Relaxed structures: Sr2FeRuO6

Superlattices of Sr2FeRuO6 and Ba2FeRuO6 were built with (111) interfaces. Each has n planes of Sr and then n of Ba, and n was varied. Each stands free: its atoms and lattice relaxed, so the two kinds of layer share one in-plane lattice. The two pure crystals are given unstrained, in the same structure.

Sr2FeRuO6 (Fm-3m), spin-polarized, relaxed in HSE06 (our DFT code):
{"group": "Fm-3m", "cell": {"a": 7.838}, "sites": [["Fe", "4b", 0, 0, 0.5], ["O", "24e", 0, 0, 0.2463], ["Ru", "4a", 0, 0, 0], ["Sr", "8c", 0.25, 0.25, 0.25]]}

Sr2FeRuO6 (Fm-3m), spin-polarized, relaxed in PBEsol (VASP) (doubtful):
{"group": "Fm-3m", "cell": {"a": 7.749}, "sites": [["Fe", "4b", 0, 0, 0.5], ["O", "24e", 0, 0, 0.2519], ["Ru", "4a", 0, 0, 0], ["Sr", "8c", 0.25, 0.25, 0.25]]}

Sr2FeRuO6 (Fm-3m), spin-polarized, relaxed in PBEsol+U (our DFT code):
{"group": "Fm-3m", "cell": {"a": 7.825}, "sites": [["Fe", "4b", 0, 0, 0.5], ["O", "24e", 0, 0, 0.2468], ["Ru", "4a", 0, 0, 0], ["Sr", "8c", 0.25, 0.25, 0.25]]}

BaSrFeRuO6 (F-43m), 1 + 1 superlattice, spin-polarized, not the ground state, relaxed in PBEsol (VASP) (doubtful):
{"group": "F-43m", "cell": {"a": 7.864}, "sites": [["Ba", "4a", 0, 0, 0], ["Fe", "4d", 0.25, 0.25, 0.75], ["O", "24g", 0.0028, 0.25, 0.25], ["Ru", "4c", 0.25, 0.25, 0.25], ["Sr", "4b", 0, 0, 0.5]]}

BaSrFeRuO6 (F-43m), 1 + 1 superlattice, spin-polarized, not the ground state, relaxed in r2SCAN (our DFT code):
{"group": "F-43m", "cell": {"a": 7.95}, "sites": [["Ba", "4a", 0, 0, 0], ["Fe", "4d", 0.25, 0.25, 0.75], ["O", "24g", 0.003, 0.25, 0.25], ["Ru", "4c", 0.25, 0.25, 0.25], ["Sr", "4b", 0, 0, 0.5]]}

BaSrFeRuO6 (F-43m), 1 + 1 superlattice, spin-polarized, not the ground state, relaxed in PBEsol+U (our DFT code):
{"group": "F-43m", "cell": {"a": 7.906}, "sites": [["Ba", "4a", 0, 0, 0], ["Fe", "4d", 0.25, 0.25, 0.75], ["O", "24g", 0.0039, 0.25, 0.25], ["Ru", "4c", 0.25, 0.25, 0.25], ["Sr", "4b", 0, 0, 0.5]]}

BaSrFeRuO6 (R-3m), 2 + 2 superlattice, spin-polarized, relaxed in PBEsol (VASP):
{"group": "R-3m", "cell": {"a": 5.551, "c": 27.146}, "sites": [["Ba", "6c", 0, 0, 0.3756], ["Fe", "3a", 0, 0, 0], ["Fe", "3b", 0, 0, 0.5], ["O", "18h", 0.0033, 0.5016, 0.6235], ["O", "18h", 0.0036, 0.5018, 0.8735], ["Ru", "6c", 0, 0, 0.2494], ["Sr", "6c", 0, 0, 0.1258]]}

BaSrFeRuO6 (R-3m), 2 + 2 superlattice, spin-polarized, relaxed in r2SCAN (our DFT code):
{"group": "R-3m", "cell": {"a": 5.623, "c": 27.491}, "sites": [["Ba", "6c", 0, 0, 0.1246], ["Fe", "3a", 0, 0, 0], ["Fe", "3b", 0, 0, 0.5], ["O", "18h", 0.0007, 0.5003, 0.8769], ["O", "18h", 0.0073, 0.5036, 0.3741], ["Ru", "6c", 0, 0, 0.2511], ["Sr", "6c", 0, 0, 0.3744]]}

BaSrFeRuO6 (R-3m), 2 + 2 superlattice, spin-polarized, relaxed in PBEsol+U (our DFT code):
{"group": "R-3m", "cell": {"a": 5.591, "c": 27.335}, "sites": [["Ba", "6c", 0, 0, 0.3753], ["Fe", "3a", 0, 0, 0], ["Fe", "3b", 0, 0, 0.5], ["O", "18h", 0.002, 0.501, 0.377], ["O", "18h", 0.0083, 0.5041, 0.8743], ["Ru", "6c", 0, 0, 0.2489], ["Sr", "6c", 0, 0, 0.1255]]}

Ba2FeRuO6 (Fm-3m), spin-polarized, relaxed in HSE06 (our DFT code) (doubtful: two programs disagree under PBEsol):
{"group": "Fm-3m", "cell": {"a": 8.002}, "sites": [["Ba", "8c", 0.25, 0.25, 0.25], ["Fe", "4b", 0, 0, 0.5], ["O", "24e", 0, 0, 0.2449], ["Ru", "4a", 0, 0, 0]]}

Ba2FeRuO6 (Fm-3m), spin-polarized, relaxed in PBEsol+U (our DFT code):
{"group": "Fm-3m", "cell": {"a": 7.98}, "sites": [["Ba", "8c", 0.25, 0.25, 0.25], ["Fe", "4b", 0, 0, 0.5], ["O", "24e", 0, 0, 0.2455], ["Ru", "4a", 0, 0, 0]]}
